Relaxed structures from a DFT study of interstitial C in HfZrO4 (Cmmm)

They can include metastable forms and reference structures, such as a clean host or a free molecule. Learned potentials proposed many of the starting structures, and made any amorphous part.

A periodic cell (CHf12O48Zr12, charge +1, atomic moments summing to 0.7 μB), relaxed in r2SCAN:
73
Lattice="6.855 -6.8707 0 -6.855 -6.8707 0 0 0 -9.7154" pbc="T T T"
Hf 0.009 -13.682 -9.682
O -1.365 -10.313 -9.695
Hf 3.382 -10.231 -9.705
O -4.781 -6.855 -9.703
O 4.745 -6.794 -9.677
Hf 3.385 -3.452 -9.694
O 1.317 -3.433 -9.689
O -1.401 -3.394 -9.635
O 0.004 -12.391 -8.064
Zr 0.008 -10.292 -8.082
O -3.433 -8.97 -8.101
O 3.384 -8.971 -8.059
O 0.026 -8.179 -8.122
Zr -3.394 -6.851 -8.106
Zr 3.303 -6.848 -8.101
O 0.041 -5.556 -8.085
O -3.433 -4.755 -8.116
O 3.393 -4.752 -8.07
O 0.026 -1.303 -8.095
Zr -0.036 -3.414 -8.023
O 4.798 -6.883 -6.586
O 1.35 -10.328 -6.459
Hf -3.402 -10.235 -6.535
Hf -6.808 -6.878 -6.472
O -4.752 -6.865 -6.481
O -2.086 -6.943 -6.487
Hf 0.012 -6.899 -6.474
Hf -3.394 -3.507 -6.485
O 1.374 -3.429 -6.467
O -1.358 -10.301 -6.448
O 2.106 -6.906 -6.425
O -1.337 -3.435 -6.418
Zr 3.669 -7.105 -4.972
O -3.485 -9.011 -4.861
Zr -3.429 -6.882 -4.871
O -0.222 -5.575 -4.896
O 3.382 -4.908 -4.922
O -0.065 -1.336 -4.892
O -0.025 -12.453 -4.822
Zr 0.018 -10.34 -4.831
O 3.387 -9.057 -4.834
O 0.053 -8.197 -4.823
O -3.443 -4.804 -4.85
Zr 0.192 -3.523 -4.744
C 2.212 -5.003 -4.137
O 2.092 -6.296 -3.603
Hf -0.115 -6.857 -3.256
O 4.769 -6.901 -3.254
O -1.4 -10.272 -3.243
O 1.338 -10.345 -3.215
O -4.768 -6.89 -3.223
O -2.112 -6.903 -3.216
Hf -3.413 -3.505 -3.211
O -1.349 -3.49 -3.23
Hf 0.035 -0.099 -3.224
Hf -3.519 -10.162 -3.149
O 1.248 -2.881 -3.023
O 3.395 -8.936 -1.666
O 0.064 -8.16 -1.664
O 0.009 -5.513 -1.655
O -0.009 -12.414 -1.641
Zr -0.059 -10.312 -1.622
Zr -3.46 -6.838 -1.584
Zr 3.576 -6.812 -1.566
O -3.418 -4.743 -1.573
O 3.418 -4.731 -1.61
O -3.409 -8.946 -1.53
Zr -0.084 -3.367 -1.541
O -0.203 -1.258 -1.516
O 2.097 -6.857 -0.071
O 1.322 -10.298 -0.004
O -2.065 -6.852 -0.007
Hf 0.008 -6.836 -0.026

A periodic cell (CHf12O48Zr12, charge -1, atomic moments summing to 0.7 μB), relaxed in r2SCAN:
73
Lattice="6.855 -6.8707 0 -6.855 -6.8707 0 0 0 -9.7154" pbc="T T T"
Hf -3.445 -10.273 -9.697
O 1.328 -10.25 -9.7
Hf 3.398 -10.252 -9.687
O -4.747 -6.972 -9.711
O -2.065 -6.861 -9.697
Hf 0.058 -6.876 -9.677
O -1.361 -3.414 -9.7
O 1.323 -3.415 -9.693
O 2.124 -6.853 -9.627
O 0.538 -12.414 -8.152
Zr -0.056 -10.29 -8.061
O -3.425 -8.972 -8.071
O 3.459 -8.952 -8.068
O -0.053 -8.167 -8.069
Zr -3.397 -6.849 -8.076
Zr 3.755 -6.795 -8.064
O -0.004 -5.539 -8.069
O -3.444 -4.736 -8.074
O 3.376 -4.735 -8.069
Zr -0.025 -3.454 -8.07
O 0.018 -1.351 -8.065
C -0.881 -12.355 -8.02
O 1.321 -10.284 -6.451
Hf 3.401 -10.258 -6.455
Hf 0.055 -6.879 -6.462
O 2.126 -6.847 -6.514
Hf -3.441 -10.267 -6.443
O -1.382 -10.15 -6.367
O -4.758 -6.935 -6.443
O -2.068 -6.867 -6.446
O -1.363 -3.422 -6.44
O 1.324 -3.412 -6.447
Hf -0.006 -0.061 -6.428
O 4.767 -7.13 -6.277
O -0.017 -12.414 -4.869
O -3.439 -4.766 -4.864
O 3.422 -4.765 -4.858
Zr -0.008 -10.291 -4.83
O -3.476 -8.989 -4.795
O 3.34 -9.012 -4.788
O 0.045 -8.173 -4.82
Zr -3.445 -6.871 -4.84
Zr 3.341 -6.89 -4.832
O 0.003 -5.54 -4.843
Zr -0.011 -3.439 -4.83
O 0.015 -1.323 -4.79
Hf -0.045 -13.695 -3.214
O 1.327 -10.355 -3.206
O -1.359 -10.307 -3.212
O -2.09 -6.873 -3.218
Hf -0.038 -6.853 -3.213
O 2.033 -6.863 -3.208
O -4.791 -6.814 -3.213
O 4.743 -6.846 -3.213
Hf -3.453 -3.487 -3.211
O -1.366 -3.456 -3.214
O 1.333 -3.479 -3.213
Hf 3.418 -3.47 -3.211
Zr -0.006 -10.292 -1.583
O -3.458 -8.992 -1.628
O 3.358 -9.008 -1.64
O 0.023 -8.175 -1.604
Zr -3.444 -6.874 -1.585
Zr 3.343 -6.889 -1.59
O 0.005 -5.543 -1.581
O -3.442 -4.766 -1.559
O 3.42 -4.766 -1.566
Zr -0.016 -3.44 -1.598
O 0.027 -1.333 -1.644
O -0.021 -12.421 -1.546
O 4.77 -7.115 -0.14
O -1.377 -10.204 -0.033
Hf -0.013 -0.077 0

A periodic cell (CHf12O48Zr12, charge -1, atomic moments summing to 0.7 μB), relaxed in r2SCAN:
73
Lattice="6.855 -6.8707 0 -6.855 -6.8707 0 0 0 -9.7154" pbc="T T T"
Hf 0.018 -13.701 -9.7
Hf 3.395 -10.306 -9.692
O -4.755 -6.86 -9.702
O 2.099 -6.862 -9.676
O 4.786 -6.865 -9.678
Hf 0.002 -6.82 -9.678
O -1.334 -3.412 -9.682
O -2.037 -6.661 -9.593
Hf 3.443 -3.562 -9.616
O -1.328 -10.493 -9.542
Zr 0.093 -10.31 -8.07
O -3.424 -9 -8.059
O 3.437 -8.988 -8.076
O -0.002 -8.185 -8.092
Zr -3.408 -6.891 -8.071
Zr 3.43 -6.903 -8.059
O -3.484 -4.745 -8.065
Zr 0.045 -3.416 -8.086
O 0.024 -1.316 -8.098
O 0.071 -12.431 -8.046
O 0.082 -5.526 -8.043
O 3.457 -4.799 -7.984
O -1.303 -10.273 -6.457
O -2.071 -6.853 -6.456
Hf 0.005 -6.882 -6.452
Hf -3.381 -3.446 -6.452
O -1.322 -3.417 -6.483
Hf 0.022 -0.023 -6.453
Hf -3.374 -10.271 -6.421
O 1.396 -10.291 -6.441
O -4.758 -6.888 -6.443
O 2.089 -6.914 -6.446
O 4.793 -6.92 -6.45
O 1.368 -3.39 -6.446
O 0.004 -12.409 -4.893
O 0 -5.543 -4.864
O 3.419 -4.785 -4.873
Zr 0.064 -10.295 -4.834
O -3.396 -8.986 -4.82
O 3.423 -8.984 -4.825
O 0.005 -8.179 -4.811
Zr -3.436 -6.878 -4.811
Zr 3.444 -6.886 -4.833
O -3.392 -4.739 -4.849
Zr 0.013 -3.415 -4.836
O 0.041 -1.308 -4.791
O -1.346 -10.469 -3.34
O -4.787 -6.603 -3.265
Hf 0.031 -13.646 -3.215
O 1.307 -10.284 -3.154
Hf 3.375 -10.312 -3.214
O 2.092 -6.87 -3.218
O -2.059 -6.812 -3.239
Hf 0.01 -6.814 -3.218
O 4.778 -6.832 -3.216
O 1.308 -3.579 -3.247
Hf 3.426 -3.539 -3.213
O -1.362 -3.4 -3.224
O -3.967 -8.727 -2.159
O -0.046 -12.371 -1.573
Zr -0.262 -10.225 -1.586
O 3.428 -8.974 -1.598
O 0.001 -8.156 -1.586
Zr 3.442 -6.9 -1.59
Zr -3.391 -6.796 -1.577
O 0.003 -5.519 -1.589
O 3.337 -4.807 -1.575
O -3.35 -4.701 -1.585
Zr -0.03 -3.396 -1.619
O 0.024 -1.281 -1.625
C -2.799 -8.952 -1.425
O 1.322 -10.269 -0.038
O 1.377 -3.406 -0.005

A periodic cell (CHf12O48Zr12, charge -2), relaxed in r2SCAN:
73
Lattice="6.855 -6.8707 0 -6.855 -6.8707 0 0 0 -9.7154" pbc="T T T"
O -1.319 -10.298 -9.705
O -2.111 -6.748 -9.665
Hf -3.415 -3.457 -9.707
O -1.323 -3.432 -9.71
O 1.373 -3.43 -9.707
O 1.393 -10.462 -9.645
O 2.103 -6.575 -9.547
O -0.039 -12.431 -8.079
Zr 0.023 -10.319 -8.102
O -3.414 -8.954 -8.127
O 3.429 -8.953 -8.128
O 0.032 -8.201 -8.103
Zr -3.418 -6.842 -8.106
Zr 3.512 -6.825 -8.105
O 0.003 -5.532 -8.058
O -3.389 -4.724 -8.052
O 3.523 -4.705 -8.053
Zr 0.023 -3.453 -8.098
O 0.007 -1.325 -8.115
O -1.319 -10.257 -6.478
O 1.371 -10.306 -6.476
Hf -3.389 -10.229 -6.477
Hf 3.447 -10.239 -6.477
O -2.069 -6.902 -6.477
Hf 0.044 -6.865 -6.478
O 2.122 -6.867 -6.477
O 4.821 -6.871 -6.479
O -4.773 -6.846 -6.477
O -1.327 -3.376 -6.478
O 1.377 -3.404 -6.476
Hf 0.032 -0.037 -6.477
O -0.04 -12.432 -4.875
Zr 0.02 -10.318 -4.854
Zr 3.51 -6.824 -4.851
O 0.003 -5.531 -4.897
O -3.388 -4.723 -4.904
O 3.528 -4.705 -4.902
Zr 0.021 -3.452 -4.855
O -3.415 -8.955 -4.826
O 3.431 -8.953 -4.826
O 0.033 -8.202 -4.848
Zr -3.419 -6.844 -4.847
O 0.006 -1.324 -4.838
O 2.103 -6.569 -3.409
O 1.39 -10.463 -3.31
O -2.111 -6.748 -3.288
Hf -3.395 -10.336 -3.232
O -1.32 -10.301 -3.247
O -4.779 -6.855 -3.229
Hf 0.032 -6.905 -3.216
O 4.734 -6.878 -3.174
Hf 6.808 -6.842 -3.212
Hf -3.415 -3.458 -3.248
O -1.324 -3.434 -3.242
O 1.372 -3.431 -3.247
O 0.038 -12.412 -1.619
Zr 0.053 -10.21 -1.62
O -3.408 -8.986 -1.62
O 3.445 -8.989 -1.62
C 0.853 -8.202 -1.622
O -0.684 -8.105 -1.62
Zr -3.397 -6.872 -1.62
Zr 3.085 -6.928 -1.621
O -0.006 -5.505 -1.617
O 3.412 -4.763 -1.618
O -3.396 -4.75 -1.619
Zr 0.022 -3.44 -1.62
O 0.004 -1.318 -1.619
O 4.734 -6.878 -0.066
Hf -3.394 -10.333 -0.005
O -4.778 -6.856 -0.01
Hf 0.032 -6.907 -0.023
Hf 6.81 -6.844 -0.026

A periodic cell (CHf12O48Zr12, charge +3, atomic moments summing to 0.7 μB), relaxed in r2SCAN:
73
Lattice="6.855 -6.8707 0 -6.855 -6.8707 0 0 0 -9.7154" pbc="T T T"
Hf -3.44 -10.255 -9.671
O -1.317 -10.272 -9.662
O -2.126 -6.891 -9.681
Hf -0.036 -6.861 -9.699
O 4.675 -6.921 -9.683
O 2.023 -6.787 -9.684
Hf -3.252 -3.364 -9.677
O 1.357 -3.449 -9.672
O -1.269 -3.281 -9.711
O -4.974 -6.417 -9.622
O 1.458 -10.937 -9.477
C 1.435 -12.188 -8.912
O 0.22 -12.413 -8.283
O -3.429 -8.918 -8.063
O 3.325 -8.946 -8.086
O 0.032 -8.168 -8.057
Zr 3.325 -6.813 -8.05
O -0.051 -5.551 -8.056
O 3.437 -4.709 -8.055
O 0.026 -1.325 -8.077
Zr -0.162 -10.138 -7.964
Zr -3.319 -6.787 -7.969
O -3.144 -4.695 -8.045
Zr 0.028 -3.474 -8.036
O 1.329 -10.348 -6.497
O -4.774 -6.825 -6.459
O 4.798 -6.829 -6.51
O -1.357 -10.321 -6.408
Hf 3.439 -10.246 -6.441
O -2.074 -6.864 -6.397
Hf 0.019 -6.821 -6.391
O 2.072 -6.822 -6.411
O 1.332 -3.442 -6.425
Hf 3.379 -3.392 -6.421
O -1.334 -3.349 -6.432
Hf 0.005 -0.114 -6.401
O -0.015 -12.442 -4.864
Zr 0.096 -10.342 -4.822
O -3.448 -8.937 -4.816
O 3.412 -8.947 -4.818
O 0.008 -8.229 -4.844
Zr -3.485 -6.825 -4.803
Zr 3.489 -6.821 -4.831
O -0.035 -5.566 -4.783
O -3.436 -4.714 -4.824
O 3.438 -4.719 -4.815
Zr -0.05 -3.469 -4.805
O 0.017 -1.324 -4.826
Hf -0.016 -13.708 -3.22
O 1.331 -10.377 -3.155
Hf -3.449 -10.258 -3.212
O -1.334 -10.314 -3.209
Hf 3.439 -10.264 -3.192
Hf 0.009 -6.961 -3.211
O -2.092 -6.883 -3.191
O 4.755 -6.874 -3.18
O -4.788 -6.785 -3.176
O 2.062 -6.848 -3.247
O 1.355 -3.458 -3.23
O -1.344 -3.413 -3.179
O 0.051 -1.381 -1.676
Zr -0.113 -10.398 -1.639
O -3.487 -8.917 -1.559
Zr -3.366 -6.8 -1.639
Zr 3.317 -6.812 -1.617
O -0.04 -5.594 -1.606
O -3.335 -4.715 -1.562
O 3.443 -4.711 -1.582
Zr 0.077 -3.522 -1.62
O -0.125 -12.489 -1.545
O 3.32 -8.956 -1.55
O 0.044 -8.263 -1.539
Hf -0.253 -0.275 -0.081

A periodic cell (CHf24O96Zr24, charge +2), relaxed in r2SCAN:
145
Lattice="-13.71 0 0 -6.855 -6.8707 9.7154 -6.855 6.8707 9.7154" pbc="T T T"
O -8.994 0.001 0.013
O -2.228 -0.001 0.012
Zr -10.207 -0.03 1.716
Zr -3.572 -0.013 1.667
O -15.835 -0.007 3.229
O -11.646 -0.036 3.235
Hf -6.867 0.04 3.243
Hf -13.741 -0.035 3.31
O -8.95 0 3.268
O -4.818 -0.006 3.292
Zr -6.866 -3.377 4.841
O -3.423 2.096 4.846
Zr -13.712 -3.434 4.862
O -17.143 -2.127 4.872
O -10.279 -2.113 4.859
O -13.729 -1.323 4.898
O -6.873 -1.302 4.853
Zr -17.119 -0.017 4.884
Zr -10.336 -0.005 4.901
O -13.707 1.322 4.874
O -6.867 1.353 4.884
O -10.271 2.108 4.868
Hf -17.142 -3.478 6.465
O -15.061 -3.451 6.477
O -5.522 -3.471 6.473
O -12.365 -3.435 6.478
Hf -10.284 -3.437 6.477
O -8.195 -3.441 6.477
O -15.798 -0.005 6.493
Hf -13.726 0.015 6.507
O -11.64 -0.005 6.499
O -8.941 -0.002 6.473
Hf -6.859 -0.019 6.455
O -4.786 -0.018 6.483
Hf -17.095 3.398 6.464
O -15.023 3.399 6.456
Hf -10.266 3.444 6.479
O -12.342 3.457 6.484
O -8.161 3.529 6.53
O -5.484 3.496 6.508
O -13.754 -5.561 8.076
O -6.893 -5.546 8.128
O -17.147 -4.82 8.103
O -10.299 -4.771 8.085
Zr -13.716 -3.437 8.095
Zr -6.854 -3.395 8.097
O -17.151 -2.154 8.091
O -10.255 -2.122 8.105
O -13.72 -1.325 8.103
O -6.866 -1.313 8.11
Zr -17.146 -0.042 8.105
Zr -10.275 -0.005 8.103
O -13.706 1.333 8.102
O -6.835 1.317 8.088
O -17.158 2.075 8.089
O -10.249 2.117 8.091
Zr -6.812 3.301 8.104
Zr -13.7 3.442 8.094
O -16.901 4.689 8.086
O -10.302 4.77 8.094
O -13.747 5.559 8.084
O -6.411 5.693 8.356
C -18.898 6.091 8.665
O -19.226 -3.455 9.726
Hf -17.134 -3.469 9.708
O -15.058 -3.458 9.72
O -12.366 -3.453 9.713
Hf -10.29 -3.453 9.716
O -8.189 -3.54 9.738
Hf -20.554 0.022 9.741
O -18.486 -0.012 9.719
O -15.792 -0.007 9.711
Hf -13.711 0.01 9.703
O -11.625 0.001 9.702
O -8.916 0.013 9.698
Hf -17.079 3.372 9.71
O -15.019 3.398 9.733
Hf -10.273 3.44 9.709
O -19.18 3.475 9.713
O -12.347 3.454 9.706
O -8.171 3.507 9.672
O -18.775 6.669 9.832
Hf -7.191 -6.553 9.904
O -13.733 -5.545 11.339
O -17.171 -4.805 11.326
O -10.312 -4.776 11.344
Zr -13.704 -3.433 11.334
O -17.131 -2.14 11.326
O -10.258 -2.12 11.317
O -20.554 -1.276 11.334
O -13.713 -1.326 11.314
Zr -17.135 -0.023 11.329
Zr -10.264 0.003 11.299
O -13.699 1.326 11.332
O -20.55 1.377 11.316
O -17.121 2.095 11.348
O -10.261 2.122 11.32
Zr -13.679 3.442 11.336
Zr -20.561 3.522 11.329
O -17.127 4.752 11.309
O -10.305 4.766 11.33
O -20.7 5.639 11.319
O -13.732 5.569 11.348
Zr -20.551 -3.332 11.364
O -20.6 -5.461 11.485
O -22.623 0.012 12.903
O -15.773 -0.023 12.935
Hf -13.701 -0.021 12.897
O -11.629 -0.012 12.898
O -21.898 3.468 12.944
O -19.219 3.493 12.942
O -15.051 3.46 12.942
O -21.903 -3.393 12.964
O -19.2 -3.416 12.953
Hf -17.125 -3.446 12.954
O -15.042 -3.429 12.966
O -12.363 -3.411 12.962
Hf -10.269 -3.435 12.951
O -18.459 0.005 12.962
Hf -20.545 0.061 12.958
Hf -17.133 3.43 12.953
O -12.355 3.446 12.965
Hf -10.269 3.435 12.951
O -20.537 -1.308 14.541
Zr -10.294 -0.014 14.487
O -13.743 1.362 14.515
O -23.96 2.108 14.541
Zr -20.541 -3.427 14.573
Zr -13.69 -3.388 14.583
O -17.11 -2.117 14.564
O -10.285 -2.126 14.573
O -13.697 -1.27 14.599
Zr -17.076 -0.01 14.554
O -20.549 1.342 14.569
O -17.116 2.106 14.568
O -22.603 -0.046 16.058
O -18.475 -0.003 16.144
O -11.615 0.116 16.064
Hf -13.678 0.177 16.081
Hf -20.528 -0.011 16.162
O -15.751 -0.033 16.243
Zr -23.796 -0.051 17.666
Zr -17.234 -0.005 17.779
Hf -20.607 0.003 19.425
O -18.551 0.002 19.421

A periodic cell (CHf24O96Zr24, charge +4), relaxed in r2SCAN:
145
Lattice="-13.71 0 0 -6.855 -6.8707 9.7154 -6.855 6.8707 9.7154" pbc="T T T"
Zr -3.476 0.009 1.642
Zr -10.196 0.07 1.694
O -15.795 -0.027 3.231
O -11.62 0.037 3.221
O -8.94 0.021 3.245
Hf -6.838 -0.017 3.227
O -4.778 0.002 3.247
Hf -13.708 -0.006 3.299
O -3.453 -2.116 4.846
O -6.852 1.332 4.84
O -3.431 2.106 4.839
O -10.3 -2.088 4.866
O -13.732 -1.345 4.877
O -6.874 -1.316 4.859
Zr -17.118 0.018 4.861
Zr -10.31 0.013 4.896
O -13.711 1.308 4.874
O -10.282 2.129 4.874
Zr -13.683 3.423 4.896
Zr -6.874 3.421 4.862
O -8.242 -3.485 6.437
Hf -17.217 -3.354 6.393
Hf -6.847 0.056 6.442
Hf -17.145 3.382 6.442
O -15.136 -3.508 6.526
O -12.402 -3.447 6.453
Hf -10.355 -3.438 6.459
O -5.572 -3.357 6.474
O -15.8 -0.027 6.484
Hf -13.717 -0.017 6.502
O -11.633 -0.003 6.49
O -8.929 0.01 6.472
O -4.769 -0.011 6.473
O -15.064 3.427 6.472
O -12.36 3.44 6.49
O -5.513 3.448 6.473
Hf -10.276 3.453 6.501
O -8.193 3.463 6.483
Zr -7.042 -3.256 7.981
O -13.699 -5.554 8.083
O -10.295 -4.75 8.084
Zr -13.688 -3.445 8.076
O -17.175 -2.169 8.122
O -10.241 -2.119 8.081
O -13.718 -1.343 8.099
O -6.826 -1.29 8.102
Zr -17.139 0.005 8.101
Zr -10.274 0.01 8.1
O -13.724 1.316 8.099
O -6.849 1.34 8.094
O -17.143 2.097 8.094
O -10.269 2.121 8.099
Zr -13.719 3.427 8.099
Zr -6.854 3.432 8.101
O -17.168 4.728 8.103
O -10.275 4.78 8.099
O -13.753 5.556 8.081
O -6.818 5.606 8.122
O -6.335 -5.417 8.174
O -17.656 -4.888 8.181
C -18.85 -5.154 8.89
O -18.597 -6.342 9.615
O -19.11 -3.963 9.616
O -11.637 -6.865 9.707
O -15.829 -6.83 9.69
O -8.955 -6.827 9.703
O -15.038 -3.476 9.703
O -8.164 -3.473 9.69
O -12.356 -3.44 9.707
Hf -10.297 -3.438 9.704
Hf -20.553 0.036 9.73
O -18.477 0.011 9.719
O -15.798 -0.037 9.724
Hf -13.703 -0.007 9.707
O -11.621 -0.013 9.705
O -8.914 -0.003 9.705
O -19.226 3.426 9.719
Hf -17.149 3.4 9.73
O -15.078 3.44 9.705
Hf -10.29 3.445 9.706
O -12.372 3.451 9.705
O -8.195 3.474 9.724
Hf -16.988 -3.284 9.826
Hf -7.005 6.72 9.827
O -20.636 -5.597 11.347
O -13.718 -5.55 11.333
O -10.274 -4.754 11.333
O -17.069 -4.708 11.347
O -10.26 -2.12 11.321
O -20.503 -1.389 11.278
O -13.701 -1.331 11.329
Zr -10.262 -0.005 11.301
Zr -17.143 0.069 11.344
O -13.713 1.326 11.318
O -10.28 2.111 11.317
Zr -20.559 3.367 11.344
Zr -13.731 3.442 11.302
O -17.199 4.825 11.278
O -10.292 4.768 11.329
O -13.733 5.557 11.321
Zr -20.651 -3.504 11.409
Zr -13.662 -3.442 11.358
O -17.192 -2.08 11.355
O -20.55 1.292 11.355
O -17.153 2.145 11.355
O -20.51 5.516 11.355
O -19.228 -3.472 12.936
O -15.052 -3.407 12.946
Hf -10.299 -3.415 12.941
O -22.625 -0.025 12.932
O -15.767 0.011 12.938
Hf -13.696 0.02 12.908
O -11.614 -0.003 12.926
O -21.935 3.425 12.938
O -12.379 3.441 12.926
Hf -10.297 3.417 12.906
O -15.078 3.463 12.932
O -21.908 -3.455 12.959
Hf -17.139 -3.428 13.013
O -12.359 -3.435 12.963
Hf -20.536 -0.064 12.959
O -18.455 -0.004 12.977
O -19.248 3.442 12.977
Hf -17.167 3.501 12.959
Zr -10.289 0.002 14.507
O -20.561 1.298 14.543
O -17.141 2.139 14.542
Zr -13.705 3.436 14.507
O -23.974 -2.117 14.575
O -17.116 -2.089 14.592
O -20.548 -1.347 14.58
O -13.683 -1.317 14.563
Zr -17.066 0.031 14.565
O -13.659 1.316 14.578
O -10.334 2.122 14.578
Zr -20.637 3.405 14.565
Hf -13.631 -0.077 16.11
O -11.565 -0.074 16.19
O -22.605 0.05 16.152
Hf -20.492 0.004 16.174
O -18.446 0.013 16.168
O -15.712 0.075 16.242
Zr -23.804 -0.179 17.696
Zr -17.16 0.011 17.791
Hf -20.55 0.005 19.42

A periodic cell (CHf24O96Zr24), relaxed in r2SCAN:
145
Lattice="-13.71 0 0 -6.855 -6.8707 9.7154 -6.855 6.8707 9.7154" pbc="T T T"
Zr -10.282 -0.072 1.579
Zr -3.427 -0.004 1.583
O -15.789 0.004 3.226
Hf -13.715 0.008 3.228
O -11.619 0.02 3.219
O -8.945 0.019 3.219
Hf -6.85 0.007 3.228
O -4.776 0.004 3.226
Zr -10.282 -0.067 4.846
Zr -3.427 0.006 4.837
O -13.712 1.329 4.848
O -6.853 1.33 4.846
O -10.282 2.098 4.814
Zr -13.707 -3.421 4.857
Zr -6.858 -3.42 4.857
O -17.137 -2.104 4.861
O -10.283 -2.106 4.873
O -13.684 -1.306 4.859
O -6.88 -1.306 4.859
O -3.427 2.114 4.855
Hf -10.282 -3.498 6.518
Hf -17.137 -3.441 6.452
O -15.054 -3.422 6.471
O -12.362 -3.434 6.478
O -8.202 -3.433 6.479
O -5.51 -3.422 6.471
O -15.787 0.015 6.465
Hf -13.711 0.02 6.476
Hf -6.854 0.021 6.476
O -4.778 0.016 6.465
O -11.611 0.073 6.491
O -8.954 0.073 6.491
O -12.331 3.348 6.479
O -8.23 3.343 6.481
Hf -17.137 3.442 6.465
O -15.043 3.447 6.468
O -5.521 3.447 6.469
Hf -10.281 3.033 6.611
O -13.76 -5.535 8.113
O -6.801 -5.535 8.116
O -17.137 -4.76 8.068
O -10.286 -4.786 8.126
Zr -13.709 -3.432 8.092
Zr -6.855 -3.432 8.092
O -10.283 -2.157 8.108
O -17.138 -2.099 8.051
O -13.697 -1.315 8.081
O -6.867 -1.314 8.08
Zr -10.283 -0.105 8.139
Zr -17.137 0.013 8.082
O -13.709 1.329 8.107
O -6.855 1.329 8.108
O -17.137 2.112 8.078
Zr -13.701 3.446 8.103
Zr -6.862 3.446 8.104
O -17.137 4.75 8.082
O -13.672 5.551 8.069
O -6.893 5.552 8.068
O -10.283 4.662 8.16
O -10.281 1.993 8.337
Hf -17.138 -3.395 9.642
Hf -10.283 -3.497 9.726
O -19.219 -3.408 9.706
O -15.057 -3.409 9.705
O -12.368 -3.435 9.72
O -8.199 -3.436 9.718
O -11.636 -0.07 9.737
O -8.929 -0.071 9.737
Hf -20.563 -0.005 9.714
O -18.481 -0.004 9.701
O -15.794 -0.004 9.701
Hf -13.713 -0.005 9.714
O -19.219 3.441 9.705
Hf -17.137 3.411 9.696
O -15.054 3.442 9.703
O -12.37 3.448 9.731
O -8.194 3.45 9.73
O -18.488 6.824 9.696
O -15.786 6.825 9.695
O -8.943 6.853 9.688
Hf -10.282 3.449 9.786
O -17.138 -4.823 11.179
O -20.567 -5.546 11.319
O -13.71 -5.545 11.319
Zr -20.567 -3.43 11.326
Zr -13.711 -3.429 11.327
O -17.138 -2.157 11.306
O -10.283 -2.136 11.341
O -20.536 -1.323 11.344
O -13.738 -1.323 11.343
Zr -17.139 -0.031 11.331
O -20.598 1.329 11.317
O -13.68 1.328 11.32
O -17.134 2.115 11.313
Zr -20.563 3.436 11.336
Zr -13.712 3.436 11.336
O -17.137 4.74 11.314
O -20.558 5.552 11.334
O -13.716 5.552 11.333
O -10.283 -4.774 11.353
Zr -10.282 -0.019 11.351
O -10.282 2.09 11.392
O -10.282 4.763 11.381
Hf -17.139 -3.672 12.793
O -19.199 -3.495 12.941
O -15.081 -3.484 12.944
Hf -20.557 0.018 12.948
Hf -13.718 0.016 12.949
O -18.506 0.144 12.903
O -15.77 0.129 12.908
Hf -17.137 3.434 12.932
O -21.901 -3.424 12.96
O -12.376 -3.424 12.96
Hf -10.283 -3.43 12.955
O -22.643 -0.03 12.961
O -11.632 -0.032 12.961
O -19.213 3.448 12.952
Hf -10.283 3.43 12.974
O -21.907 3.455 12.957
O -15.061 3.45 12.952
O -12.368 3.455 12.957
O -17.167 -1.897 13.97
Zr -17.137 0.147 14.542
Zr -20.554 -3.434 14.57
Zr -13.72 -3.433 14.572
O -10.283 -2.117 14.571
O -20.48 -1.317 14.576
O -13.796 -1.316 14.58
Zr -10.282 -0.008 14.572
O -20.606 1.342 14.558
O -13.669 1.343 14.556
O -10.282 2.105 14.573
O -17.136 2.199 14.566
C -17.127 -1.914 15.255
O -22.647 -0.011 16.183
Hf -20.559 0.038 16.187
Hf -13.716 0.041 16.189
O -11.627 -0.009 16.183
O -18.529 0.216 16.213
O -15.743 0.233 16.22
Zr -17.134 -0.132 17.728
Zr -23.992 -0.006 17.796
Hf -20.551 -0.004 19.421
O -18.476 -0.018 19.404
Hf -13.723 -0.004 19.421
